Relaxed structures: CuSO4

In CuSO4, every Cu atom was replaced by Cr, Mn, Fe or Cd. Each began in the structure of CuSO4, and the atoms and the lattice relaxed within its symmetry.

CuSO4 (C2/c), spin-polarized, relaxed in PBEsol (VASP):
{"group": "C2/c", "cell": {"a": 7.581, "b": 5.583, "c": 7.451, "beta": 97.72}, "sites": [["Cu", "4c", 0.25, 0.25, 0], ["O", "8f", 0.022, 0.2368, 0.09], ["O", "8f", 0.1647, 0.0617, 0.7886], ["S", "4e", 0, 0.0854, 0.25]]}

CuSO4 (C2/c), spin-polarized, relaxed in r2SCAN (VASP):
{"group": "C2/c", "cell": {"a": 7.632, "b": 5.364, "c": 7.485, "beta": 96.95}, "sites": [["Cu", "4c", 0.25, 0.25, 0], ["O", "8f", 0.0217, 0.2451, 0.0915], ["O", "8f", 0.1614, 0.0645, 0.7863], ["S", "4e", 0, 0.0889, 0.25]]}

CuSO4 (C2/c), spin-polarized, relaxed in mBEEF (VASP):
{"group": "C2/c", "cell": {"a": 7.657, "b": 5.595, "c": 7.573, "beta": 97.81}, "sites": [["Cu", "4c", 0.25, 0.25, 0], ["O", "8f", 0.0269, 0.2365, 0.097], ["O", "8f", 0.1588, 0.0592, 0.7936], ["S", "4e", 0, 0.0872, 0.25]]}

CrSO4 (C2/c), spin-polarized, relaxed in r2SCAN (VASP):
{"group": "C2/c", "cell": {"a": 7.959, "b": 5.253, "c": 7.82, "beta": 95.88}, "sites": [["Cr", "4c", 0.25, 0.25, 0], ["O", "8f", 0.0245, 0.25, 0.0992], ["O", "8f", 0.1529, 0.0679, 0.786], ["S", "4e", 0, 0.0903, 0.25]]}

CrSO4 (C2/c), spin-polarized, relaxed in mBEEF (VASP):
{"group": "C2/c", "cell": {"a": 8.003, "b": 5.395, "c": 7.903, "beta": 96.4}, "sites": [["Cr", "4c", 0.25, 0.25, 0], ["O", "8f", 0.0311, 0.2448, 0.1048], ["O", "8f", 0.1495, 0.0632, 0.7939], ["S", "4e", 0, 0.0899, 0.25]]}

MnSO4 (C2/c), spin-polarized, not the ground state, unstable to distortion according to a learned potential, relaxed in PBEsol (VASP):
{"group": "C2/c", "cell": {"a": 7.955, "b": 5.437, "c": 7.501, "beta": 97.3}, "sites": [["Mn", "4c", 0.25, 0.25, 0], ["O", "8f", 0.0124, 0.2689, 0.0889], ["O", "8f", 0.1567, 0.0393, 0.7781], ["S", "4e", 0, 0.1148, 0.25]]}

FeSO4 (C2/c), spin-polarized, relaxed in PBEsol (VASP):
{"group": "C2/c", "cell": {"a": 8.084, "b": 5.275, "c": 8.068, "beta": 94.95}, "sites": [["Fe", "4c", 0.25, 0.25, 0], ["O", "8f", 0.036, 0.2349, 0.1069], ["O", "8f", 0.1477, 0.088, 0.796], ["S", "4e", 0, 0.0732, 0.25]]}

CdSO4 (C2/c), unstable to distortion according to a learned potential, relaxed in PBEsol (VASP):
{"group": "C2/c", "cell": {"a": 8.062, "b": 5.312, "c": 7.811, "beta": 97.77}, "sites": [["Cd", "4c", 0.25, 0.25, 0], ["O", "8f", 0.0021, 0.2794, 0.4079], ["O", "8f", 0.1549, 0.0353, 0.7634], ["S", "4e", 0, 0.1232, 0.25]]}

FeSO4 (C2/c), held on the lattice of CuSO4, spin-polarized, relaxed in PBEsol (VASP):
{"group": "C2/c", "cell": {"a": 7.581, "b": 5.583, "c": 7.451, "beta": 97.72}, "sites": [["Fe", "4c", 0.25, 0.25, 0], ["O", "8f", 0.0112, 0.2559, 0.0879], ["O", "8f", 0.1644, 0.0456, 0.7808], ["S", "4e", 0, 0.1047, 0.25]]}
